Relaxed structures: WSSe

Shear strain was applied to WSSe between [1-100] and [11-20]. The strain is the decrease of the right angle between them, in hundredths of a radian. Only the atoms relaxed in the strained cells.

WSSe (P63mc), +1.5% shear strain between [1-100] and [11-20], relaxed in PBE+D3(BJ) (VASP):
{"group": "P2_1", "cell": {"a": 3.195, "b": 12.436, "c": 3.216, "beta": 119.35}, "sites": [["S", "2a", 0.3333, 0.3787, 0.6687], ["Se", "2a", 0.3333, 0.1164, 0.6686], ["W", "2a", 0.3333, 0.7549, 0.6664]]}

WSSe (P63mc), +1.5% shear strain between [1-100] and [11-20], relaxed in r2SCAN+rVV10 (VASP):
{"group": "P2_1", "cell": {"a": 3.217, "b": 12.802, "c": 3.238, "beta": 119.35}, "sites": [["S", "2a", 0.3332, 0.374, 0.6687], ["Se", "2a", 0.3332, 0.1215, 0.6685], ["W", "2a", 0.3334, 0.7545, 0.6662]]}

WSSe (P63mc), +3% shear strain between [1-100] and [11-20], relaxed in PBE+D3(BJ) (VASP):
{"group": "P2_1", "cell": {"a": 3.174, "b": 12.436, "c": 3.216, "beta": 118.71}, "sites": [["S", "2a", 0.3331, 0.3787, 0.6709], ["Se", "2a", 0.3331, 0.1164, 0.6705], ["W", "2a", 0.3334, 0.7549, 0.666]]}

WSSe (P63mc), +3% shear strain between [1-100] and [11-20], relaxed in r2SCAN+rVV10 (VASP):
{"group": "P2_1", "cell": {"a": 3.196, "b": 12.802, "c": 3.238, "beta": 118.71}, "sites": [["S", "2a", 0.3329, 0.374, 0.6707], ["Se", "2a", 0.3329, 0.1215, 0.6704], ["W", "2a", 0.3336, 0.7545, 0.6658]]}

WSSe (P63mc), +4.5% shear strain between [1-100] and [11-20], relaxed in PBE+D3(BJ) (VASP):
{"group": "P2_1", "cell": {"a": 3.153, "b": 12.436, "c": 3.216, "beta": 118.05}, "sites": [["S", "2a", 0.3325, 0.3787, 0.6737], ["Se", "2a", 0.3325, 0.1164, 0.6732], ["W", "2a", 0.3337, 0.7549, 0.6648]]}

WSSe (P63mc), +4.5% shear strain between [1-100] and [11-20], relaxed in LDA (Quantum ESPRESSO):
{"group": "P2_1", "cell": {"a": 3.126, "b": 12.441, "c": 3.189, "beta": 118.05}, "sites": [["S", "2a", 0.3326, 0.3776, 0.6725], ["Se", "2a", 0.3326, 0.1177, 0.6718], ["W", "2a", 0.3336, 0.7547, 0.6663]]}

WSSe (P63mc), +4.5% shear strain between [1-100] and [11-20], relaxed in r2SCAN+rVV10 (VASP):
{"group": "P2_1", "cell": {"a": 3.175, "b": 12.802, "c": 3.239, "beta": 118.05}, "sites": [["S", "2a", 0.3321, 0.3739, 0.6736], ["Se", "2a", 0.332, 0.1215, 0.6731], ["W", "2a", 0.3342, 0.7545, 0.6644]]}
